Crystal record: Tm4Ho8Ni5Sb (Immm)

The starting structure is that of Ho12Co5Bi (Immm), with the Ho on one of its sites replaced by Tm, Co replaced by Ni, and Bi replaced by Sb.

Method
VASP relaxed the atoms and the lattice in PBE, with PBE PAW potentials (Ni_pv, Sb, Ho_3, Tm_3), a 520 eV cutoff, Gaussian smearing of 0.1 eV and 4×4×4 k-points along the computed cell's own vectors. The spins are collinear and spin–orbit coupling is left out, so no moment has an orbital part. An atom's moment is the part within a sphere round it, so the atoms' moments needn't add up to the cell's.

Computing times, on virtual CPUs of a shared Intel Xeon server
Method | k-points | Work | Runs | Total CPU time
PBE (VASP) | 4×4×4 | 1 cell of 18 atoms, relaxed | 4 | 7.1 h
A total includes any relaxation, mostly from another method's geometry, and further runs for band edges, spin states, other properties or references, whose cells and meshes can differ.

The 4f electrons of Ho are frozen in the core, as in Ho³⁺, so no computed moment includes theirs. By Hund's rules the free ion has 10 μB, from spin and orbit together, and a crystal's field can lower that. The 4f electrons of Tm are frozen in the core, as in Tm³⁺, so no computed moment includes theirs. By Hund's rules the free ion has 7 μB, from spin and orbit together, and a crystal's field can lower that. The PBE formation energy is against the pure elements, each relaxed by the same method, and has no fitted corrections. In a test on known compounds, such values lay typically 0.05 eV per atom from measured enthalpies, and over 0.18 in one case of ten. It doesn't show whether the crystal is stable against other compounds.

Results
Property | Method and value
Net spin moment of the 18-atom cell, without the 4f electrons of Ho and Tm | PBE gives 0.00 μB
Formation energy | PBE gives −0.420 eV/atom
Volume | PBE gives 23.94 Å³ per atom

In PBE the state given has no atom with a moment of 0.1 μB or more, and no gap or one of under 0.1 eV. Its spins started with sizes of 1.5 μB on Ni. The crystal was first relaxed from a start with parallel spins, and two other patterns of signs were then tried at that geometry. Both ended with much the same moments as the first. An order that wasn't tried may lie lower. The relaxation kept the symmetry of the atoms and their starting spins. Any distortions of under 0.02 Å were then averaged out.

Structure
The crystal is orthorhombic (Immm). Its 18-atom cell in POSCAR format:
Tm4Ho8Ni5Sb
1.0
-4.6357 4.7424 4.8998
4.6357 -4.7424 4.8998
4.6357 4.7424 -4.8998
Ni Sb Ho Tm
5 1 8 4
Direct
0.6351 0.5 0.1351
0.3649 0.5 0.8649
0.1249 0.1249 0
0.8751 0.8751 0
0 0.5 0.5
0.5 0 0.5
0.8194 0.2069 0.0263
0.1806 0.7931 0.9737
0.1806 0.2069 0.3875
0.8194 0.7931 0.6125
0.6794 0.8741 0.1947
0.3206 0.1259 0.8053
0.6794 0.4847 0.8053
0.3206 0.5153 0.1947
0.5976 0.2902 0.3073
0.4024 0.7098 0.6927
0.9829 0.2902 0.6927
0.0171 0.7098 0.3073

Spin moments in μB, without the 4f electrons of Ho and Tm, in the same order of atoms:
PBE: 0.00 0.00 0.00 0.00 0.00 0.00 0.00 0.00 0.00 0.00 0.00 0.00 0.00 0.00 0.00 0.00 0.00 0.00